Relaxed structures: Au2PbP2

In Au2PbP2, one P atom in 12 was replaced by S or Sn. All runs used one cell of 30 atoms, in which the atoms and the lattice relaxed.

S substituting for P in Au2PbP2 (Cmcm), 1 in 12, relaxed in PBE:
30
Lattice="0.0282 4.9478 5.7787 0.0282 -4.9478 5.7787 11.3813 0 0.055" pbc="T T T"
P 6.216 -0.019 2.365
P 10.898 0 2.371
Au 8.556 -0.007 2.624
Au 2.845 -1.673 3.194
Au 2.857 1.649 3.214
P 0.508 -1.65 3.446
P 0.512 1.649 3.445
P 5.156 -1.609 3.545
P 5.205 1.649 3.464
Pb 8.571 0.003 5.549
Pb 8.571 3.296 5.549
Pb 8.57 -3.299 5.586
Au 5.761 1.649 5.748
Au 0.034 -4.943 5.772
Au 0.034 -1.654 5.772
Au 5.718 -1.611 5.834
Au 11.394 1.649 5.818
Au 5.718 4.91 5.834
Pb 2.86 -0.007 6.027
Pb 2.86 3.305 6.027
Pb 2.888 -3.299 6.072
P 6.244 -1.63 8.144
S 6.238 1.649 8.144
P 10.932 1.649 8.144
P 10.926 -1.65 8.15
Au 8.584 -1.642 8.402
Au 8.623 1.649 8.397
Au 2.873 0.024 8.973
P 0.536 0.001 9.225
P 5.184 -0.04 9.324

Sn substituting for P in Au2PbP2 (Cmcm), 1 in 12, relaxed in PBE:
30
Lattice="-0.0026 5.0564 5.8266 -0.0026 -5.0564 5.8266 11.4449 0 -0.005" pbc="T T T"
P 6.222 -0.007 2.348
P 10.922 0.001 2.344
Au 8.575 0.019 2.607
Au 2.83 1.685 3.089
Au 2.828 -1.409 3.322
P 5.188 1.685 3.258
P 0.502 -1.646 3.51
P 0.493 1.685 3.458
P 5.162 -1.484 3.594
Pb 8.453 -3.371 5.477
Pb 8.638 0.019 5.562
Au 5.547 1.685 5.588
Pb 8.638 3.352 5.562
Au 11.411 -5.043 5.833
Au 11.411 -1.699 5.833
Au 0.122 1.685 5.815
Au 5.731 -1.438 5.88
Au 5.731 4.809 5.88
Pb 2.875 -3.371 5.98
Pb 2.847 0.006 6.211
Pb 2.847 3.365 6.211
Sn 6.214 1.685 8.109
P 6.22 -1.678 8.175
P 10.919 -1.687 8.17
P 11.132 1.685 8.154
Au 8.573 -1.704 8.433
Au 8.804 1.685 8.407
Au 2.825 -0.277 9.149
P 0.499 -0.039 9.337
P 5.159 -0.202 9.421
